Computed properties of Hf2Zr2Se3STe4 (Cm)

Hf2Zr2Se3STe4 was modelled from HfTiSe2Te2 (P-3m1; itself made from HfSe2 by substitution) by replacing Ti by Zr, then replacing 25% of the Se by S in an ordered pattern.

How was it computed?
We optimised the atoms and lattice with plane-wave r2SCAN+D3(BJ) in VASP, keeping the symmetry. For comparison we relaxed it with rev-vdW-DF2 (VASP).

Computing times, on virtual CPUs of a shared AMD EPYC server
Method | k-points | One run
r2SCAN+D3(BJ) (VASP) | 8×8×8 | 5.6 min on 16 CPUs
rev-vdW-DF2 (VASP) | 8×8×8 | 3.9 min on 16 CPUs
One run is the wall time to compute the 12-atom cell from scratch, at fixed geometry with those k-points, plus any analysis of its bands, orbitals and charges, which differs between methods.

The formation energy's elemental references include the S8 molecule. The density of states is a broadened average over interpolated bands, and can be 20% or more from the value at the Fermi level itself.

Where are the atoms?
data_Hf2Zr2Se3STe4
_symmetry_space_group_name_H-M 'Cm'
_symmetry_Int_Tables_number 8
_cell_length_a 26.656
_cell_length_b 3.846
_cell_length_c 6.669
_cell_angle_alpha 90
_cell_angle_beta 104.48
_cell_angle_gamma 90
loop_
_atom_site_label
_atom_site_fract_x
_atom_site_fract_y
_atom_site_fract_z
Zr1 0.0015 0 0.9985
Zr2 0.5021 0 0.5056
S1 0.0541 0 0.721
Se1 0.561 0 0.2281
Se2 0.942 0 0.2747
Se3 0.441 0 0.7753
Te1 0.68 0 0.0121
Te2 0.1804 0 0.514
Te3 0.3193 0 0.9865
Te4 0.8192 0 0.4852
Hf1 0.2495 0 0.2491
Hf2 0.75 0 0.7497

What does the calculation predict?
Property | Method and value
Formation energy (eV/atom) | r2SCAN+D3(BJ) gives −1.304, rev-vdW-DF2 gives −1.126
Volume per atom (Å³) | r2SCAN+D3(BJ) gives 27.58, rev-vdW-DF2 gives 26.91
Density of states within 0.4 eV of E_F (states/eV per atom) | r2SCAN+D3(BJ) gives 0.24, rev-vdW-DF2 gives 0.29

It has no band gap in r2SCAN+D3(BJ), and the states at the Fermi level are mainly Zr d and Hf d.